RbZnNiF6 (Imma)

The starting structure is that of CsZnNiF6 (Imma), with Cs replaced by Rb.

Method
VASP relaxed the atoms and the lattice in PBE+U, with PBE PAW potentials (F, Ni_pv, Zn, Rb_sv), a 520 eV cutoff, Gaussian smearing of 0.05 eV, U = 6.2 eV on Ni d and 4×4×4 k-points along the computed cell's own vectors. The spins are collinear and spin–orbit coupling is left out, so no moment has an orbital part. An atom's moment is the part within a sphere round it, so the atoms' moments needn't add up to the cell's. In a test, such moments on V to Ni lay typically 0.2 to 0.4 μB from measured ordered moments. In a test, a search of spin orders like the one below ended with antiparallel spins for three in four known antiferromagnets, and with parallel ones for seven in eight ferromagnets.

Computing times, on virtual CPUs of a shared Intel Xeon server
Method | k-points | Work | Runs | Total CPU time
PBE+U (VASP) | 4×4×4 | 1 cell of 18 atoms, relaxed | 21 | 58 h
A total includes any relaxation, mostly from another method's geometry, and further runs for band edges, spin states, other properties or references, whose cells and meshes can differ.

The PBE+U formation energy is against the pure elements, each relaxed by the same method but with no U on Ni. It includes the fitted corrections of Wang et al. (2021) that the Materials Project uses: −0.462 eV for each F and −2.541 eV for each Ni. In a test on known compounds, such values lay typically 0.05 eV per atom from measured enthalpies, and over 0.18 in one case of ten. It doesn't show whether the crystal is stable against other compounds.

Structure
The crystal is orthorhombic (Imma). Its 18-atom cell in POSCAR format:
RbZnNiF6
1.0
-3.6204 3.7281 5.1553
3.6204 -3.7281 5.1553
3.6204 3.7281 -5.1553
F Ni Zn Rb
12 2 2 2
Direct
0.8078 0.0578 0.75
0.4175 0.6675 0.75
0.8344 0.6885 0.7716
0.4169 0.0628 0.7284
0.8344 0.0628 0.1459
0.4169 0.6885 0.3541
0.1922 0.9422 0.25
0.5825 0.3325 0.25
0.1656 0.3115 0.2284
0.5831 0.9372 0.2716
0.1656 0.9372 0.8541
0.5831 0.3115 0.6459
0.5 0 0.5
0 0 0
0.5 0 0
0.5 0.5 0.5
0.875 0.625 0.25
0.125 0.375 0.75

Spin moments in μB, in the same order of atoms:
PBE+U: 0.00 0.00 −0.12 0.12 −0.12 0.12 0.00 0.00 −0.12 0.12 −0.12 0.12 2.30 −2.30 0.00 0.00 0.00 0.00

Results
Property | Method and value
Net spin moment of the 18-atom cell | PBE+U gives 0.00 μB
Formation energy | PBE+U gives −2.452 eV/atom
Volume | PBE+U gives 15.46 Å³ per atom

In PBE+U the state given has antiparallel spins that cancel, and a gap at the computed k-points. Its spins started with sizes of 3 μB on Ni. The crystal was first relaxed from a start with parallel spins, and one other pattern of signs was then tried at that geometry. That lay 26 meV per atom of Ni below the first state, so it was relaxed in its turn and is the one given. The first had parallel spins, with a net moment of 6.00 μB for this cell. An order that wasn't tried may lie lower. The same was done from low starting moments on Ni, which ended 4 meV per atom higher, with up to 1.1 μB on Ni. The relaxation kept the symmetry of the atoms and their starting spins. Any distortions of under 0.02 Å were then averaged out.